Relaxed structures: Lu2In3Ga3

In Lu2In3Ga3, every Ga atom was replaced by Al, Zn or Sn. Each began in the structure of Lu2In3Ga3, and the atoms and the lattice relaxed within its symmetry.

Lu2In3Al3 (Pmm2), held on the lattice of Lu2In3Ga3, relaxed in PBE (GPAW):
{"group": "Pmm2", "cell": {"a": 4.386, "b": 6.236, "c": 6.328}, "sites": [["Al", "1b", 0, 0.5, 0.011], ["Al", "2h", 0.5, 0.2643, 0.2378], ["In", "1a", 0, 0, 0.4941], ["In", "2h", 0.5, 0.2572, 0.7594], ["Lu", "1a", 0, 0, 0.0131], ["Lu", "1b", 0, 0.5, 0.4874]]}
